Crystal record: AlWMo6 (Fmm2)

AlWMo6 was derived from TaWMo6 (Fmm2; itself made from Mo by substitution) by replacing Ta by Al.

How was it computed?
GPAW relaxed the cell in PBEsol, with GPAW's PBE PAW data sets, plane waves to 550 eV, Gaussian smearing of 0.1 eV. A copy was also relaxed with the machine-learned potential MACE-MPA-0.

Computing times, on virtual CPUs of a shared server
Method | k-points | One run
PBEsol (GPAW) | 9×9×9 | 4.3 min on 8 CPUs
MACE-MPA-0 | n/a | under 1 s on 1 CPU
One run is the wall time to compute the 8-atom cell from scratch, at fixed geometry with those k-points, plus any analysis of its bands, orbitals and charges, which differs between methods.

A machine-learned potential finds that this structure, once disturbed, distorts and gains at least 261 meV per atom. The density of states is a broadened average over interpolated bands, and can be 20% or more from the value at the Fermi level itself.

What does the calculation predict?
Property | Method and value
Formation energy (eV/atom) | PBEsol gives 0.214, MACE-MPA-0 gives 0.204
Volume per atom (Å³) | PBEsol gives 15.44, MACE-MPA-0 gives 15.83
Density of states at E_F (states/eV per atom) | PBEsol gives 0.75

It has no band gap in PBEsol, and the states at the Fermi level are mainly Mo d.

What is known of its stability?
At 0 K, MACE-MPA-0 finds it unstable, with imaginary vibration at the zone centre (down to 92i cm⁻¹). In PBEsol it is unstable against its elements.

Where are the atoms?
data_AlWMo6
_symmetry_space_group_name_H-M 'Fmm2'
_symmetry_Int_Tables_number 42
_cell_length_a 5.241
_cell_length_b 8.879
_cell_length_c 10.621
_cell_angle_alpha 90
_cell_angle_beta 90
_cell_angle_gamma 90
loop_
_atom_site_label
_atom_site_fract_x
_atom_site_fract_y
_atom_site_fract_z
Mo1 0.25 0.25 0.0027
Mo2 0 0 0.8753
Mo3 0.25 0.25 0.2469
Mo4 0 0 0.6259
Al1 0 0 0.1245
W1 0 0 0.3752